Ba8PbGeP2 (P4/mmm)

This crystal was derived from Ba4GeP (P4/mmm) by making a 1 + 1 superlattice of Ge and Pb (001) planes.

Our DFT code relaxed the cell in r2SCAN, with our DFT code's soft PAW datasets, plane waves to 500 eV, Gaussian smearing of 0.1 eV. A copy was also relaxed with the hybrid HSE06 (our DFT code), PBEsol (our DFT code) and the machine-learned potential PET-OMat-S.

Computing times, on virtual CPUs of a shared AMD EPYC server
Method | k-points | One run
r2SCAN (our DFT code) | 6×6×2 | 1.7 min on 1 CPU
r2SCAN (VASP) | 6×6×2 | not given
PBEsol (our DFT code) | 6×6×2 | 64 s on 1 CPU
r2SCAN+SOC (our DFT code) | 6×6×2 | 57 s on 4 CPUs
HSEsol (our DFT code) | 6×6×2 | 72 s on 6 CPUs
HSE06 (our DFT code) | 6×6×2 | 90 s on 6 CPUs
PET-OMat-S | n/a | under 1 s on 1 CPU
One run is the wall time to compute the 12-atom cell from scratch, at fixed geometry with those k-points, plus any analysis of its bands, orbitals and charges, which differs between methods.

The formation energy's elemental references include orthorhombic P. HSE06 tends to make a metal's bands too wide and its moments too large, so a GGA is often nearer to measurement. The density of states is a broadened average over interpolated bands, and can be 20% or more from the value at the Fermi level itself.

Tetragonal, P4/mmm (No. 123), with a = 5.632 Å, c = 15.888 Å
P 2h (1/2, 1/2, 0.2546)
Pb 1a (0, 0, 0)
Ge 1b (0, 0, 1/2)
Ba 4i (0, 1/2, 0.1378), 4i (0, 1/2, 0.3744)

Property | r2SCAN | HSE06 | PBEsol | PET-OMat-S
Formation energy (eV/atom) | −0.831 | −0.749 | −0.675 | −0.624
Volume per atom (Å³) | 42.00 | 42.04 | 39.81 | 42.92
Bulk modulus (GPa) | n/a | 26 | 26 | 22
Density of states within 0.4 eV of E_F (states/eV per atom) | 0.53 | 0.46 | 0.64 | n/a
Shear modulus (GPa) | n/a | 12 | 10 | 7
Debye temperature from elasticity (K) | n/a | 153 | 137 | 120

It has no band gap in r2SCAN, and the states at the Fermi level are mainly Ba d and Ba p. It has none in HSEsol or HSE06 either. Local-orbital PBEsol in the program SIESTA disagrees on the density of states within 0.4 eV of E_F, giving 0.93 states/eV per atom.

At 0 K, PBEsol finds no imaginary vibration at the zone centre, though PET-OMat-S finds a vibration that is very soft or unstable.